Relaxed structures: Ge4SSeTe2

Hydrostatic pressure was applied to Ge4SSeTe2. The atoms and the lattice relaxed at each pressure.

Ge4SSeTe2 (Pm), relaxed in rev-vdW-DF2 (Quantum ESPRESSO) (doubtful):
{"group": "Pm", "cell": {"a": 4.503, "b": 4.007, "c": 11.292, "beta": 90.63}, "sites": [["Ge", "1a", 0.0967, 0, 0.8616], ["Ge", "1a", 0.4225, 0, 0.3802], ["Ge", "1b", 0.6279, 0.5, 0.6282], ["Ge", "1b", 0.9123, 0.5, 0.1242], ["S", "1a", 0.9726, 0, 0.6532], ["Se", "1b", 0.4776, 0.5, 0.8476], ["Te", "1a", 0.4908, 0, 0.1371], ["Te", "1b", 0.9995, 0.5, 0.368]]}

Ge4SSeTe2 (Pm), at 1.5 GPa, relaxed in rev-vdW-DF2 (Quantum ESPRESSO) (doubtful):
{"group": "Pm", "cell": {"a": 4.43, "b": 3.975, "c": 10.978, "beta": 90.55}, "sites": [["Ge", "1a", 0.0951, 0, 0.8657], ["Ge", "1a", 0.4222, 0, 0.3924], ["Ge", "1b", 0.6313, 0.5, 0.6231], ["Ge", "1b", 0.9087, 0.5, 0.1123], ["S", "1a", 0.9787, 0, 0.651], ["Se", "1b", 0.4805, 0.5, 0.8497], ["Te", "1a", 0.4864, 0, 0.1415], ["Te", "1b", 0.9971, 0.5, 0.3644]]}

Ge4SSeTe2 (Pm), at 3 GPa, relaxed in rev-vdW-DF2 (Quantum ESPRESSO) (doubtful):
{"group": "Pm", "cell": {"a": 4.352, "b": 3.95, "c": 10.825, "beta": 90.47}, "sites": [["Ge", "1a", 0.0923, 0, 0.8684], ["Ge", "1a", 0.4234, 0, 0.3966], ["Ge", "1b", 0.6283, 0.5, 0.6216], ["Ge", "1b", 0.912, 0.5, 0.1066], ["S", "1a", 0.9816, 0, 0.6504], ["Se", "1b", 0.4832, 0.5, 0.8514], ["Te", "1a", 0.4849, 0, 0.1421], ["Te", "1b", 0.9942, 0.5, 0.363]]}

Ge4SSeTe2 (Pm), at 4.5 GPa, relaxed in rev-vdW-DF2 (Quantum ESPRESSO) (doubtful):
{"group": "Pm", "cell": {"a": 4.237, "b": 3.919, "c": 10.797, "beta": 90.32}, "sites": [["Ge", "1a", 0.0802, 0, 0.868], ["Ge", "1a", 0.4311, 0, 0.4], ["Ge", "1b", 0.6173, 0.5, 0.6218], ["Ge", "1b", 0.9228, 0.5, 0.1034], ["S", "1a", 0.9853, 0, 0.6483], ["Se", "1b", 0.4864, 0.5, 0.8534], ["Te", "1a", 0.4849, 0, 0.1435], ["Te", "1b", 0.992, 0.5, 0.3615]]}
